Relaxed structures: ZnSnN2

In ZnSnN2, every Zn atom was replaced by Mg or Cd. Each began in the structure of ZnSnN2, and the atoms and the lattice relaxed within its symmetry.

ZnSnN2 (R3m), relaxed in rev-vdW-DF2 (CP2K):
{"group": "R3m", "cell": {"a": 3.437, "c": 16.605}, "sites": [["N", "3a", 0, 0, 0.1285], ["N", "3a", 0, 0, 0.6219], ["Sn", "3a", 0, 0, 0.0052], ["Zn", "3a", 0, 0, 0.4943]]}

MgSnN2 (R3m), relaxed in LDA (VASP):
{"group": "R3m", "cell": {"a": 3.378, "c": 16.656}, "sites": [["Mg", "3a", 0, 0, 0.4958], ["N", "3a", 0, 0, 0.1251], ["N", "3a", 0, 0, 0.6229], ["Sn", "3a", 0, 0, 0.0062]]}

CdSnN2 (R3m), relaxed in rev-vdW-DF2 (CP2K):
{"group": "R3m", "cell": {"a": 3.581, "c": 17.849}, "sites": [["Cd", "3a", 0, 0, 0.4974], ["N", "3a", 0, 0, 0.1188], ["N", "3a", 0, 0, 0.6285], ["Sn", "3a", 0, 0, 0.0053]]}

CdSnN2 (R3m), held on the lattice of ZnSnN2, relaxed in LDA (VASP):
{"group": "R3m", "cell": {"a": 3.355, "c": 16.214}, "sites": [["Cd", "3a", 0, 0, 0.502], ["N", "3a", 0, 0, 0.3709], ["N", "3a", 0, 0, 0.8793], ["Sn", "3a", 0, 0, 0.9979]]}
